Trigonal Y3PSb2 from first principles

The starting structure is a calculated one from the Open Quantum Materials Database.

Our DFT code relaxed the cell in r2SCAN, with our DFT code's soft PAW datasets, plane waves to 500 eV, Gaussian smearing of 0.1 eV. A copy was also relaxed with the hybrid HSE06 (our DFT code), PBEsol (our DFT code) and the machine-learned potential PET-OMAD-S.

Computing times, on virtual CPUs of a shared AMD EPYC server
Method | k-points | One run
r2SCAN (our DFT code) | 10×10×4 | 52 s on 1 CPU
r2SCAN (VASP) | 10×10×4 | not given
PBEsol (our DFT code) | 10×10×4 | 22 s on 1 CPU
MGGAC (VASP) | 10×10×4 | not given
LAK (VASP) | 10×10×4 | not given
HSE06 (our DFT code) | 8×8×3 | 27 s on 4 CPUs
PET-OMAD-S | n/a | under 1 s on 1 CPU
One run is the wall time to compute the 6-atom cell from scratch, at fixed geometry with those k-points, plus any analysis of its bands, orbitals and charges, which differs between methods.

The formation energy's elemental references include orthorhombic P. HSE06 tends to make a metal's bands too wide and its moments too large, so a GGA is often nearer to measurement. The density of states is a broadened average over interpolated bands, and can be 20% or more from the value at the Fermi level itself.

data_Y3PSb2
_symmetry_space_group_name_H-M 'P-3m1'
_symmetry_Int_Tables_number 164
_cell_length_a 4.239
_cell_length_b 4.239
_cell_length_c 10.559
_cell_angle_alpha 90
_cell_angle_beta 90
_cell_angle_gamma 120
loop_
_atom_site_label
_atom_site_fract_x
_atom_site_fract_y
_atom_site_fract_z
P1 0 0 0.5
Y1 0 0 0
Y2 0.3333 0.6667 0.3527
Sb1 0.6667 0.3333 0.175

Property | r2SCAN | HSE06 | PBEsol | PET-OMAD-S
Formation energy (eV/atom) | −1.538 | −1.525 | −1.338 | −1.346
Volume per atom (Å³) | 27.39 | 27.15 | 26.20 | 26.19
Bulk modulus (GPa) | n/a | 72 | 73 | 70
Density of states at E_F (states/eV per atom) | 0.13 | 0.11 | 0.19 | n/a
Shear modulus (GPa) | n/a | 46 | 42 | 41
Debye temperature from elasticity (K) | n/a | 319 | 303 | 297
Highest phonon at Γ (cm⁻¹) | n/a | 263 | 262 | 261

It has no band gap in r2SCAN, and the states at the Fermi level are mainly Y d and Sb p. It has none in HSE06 either.

At 0 K, PBEsol finds no imaginary vibration at the zone centre.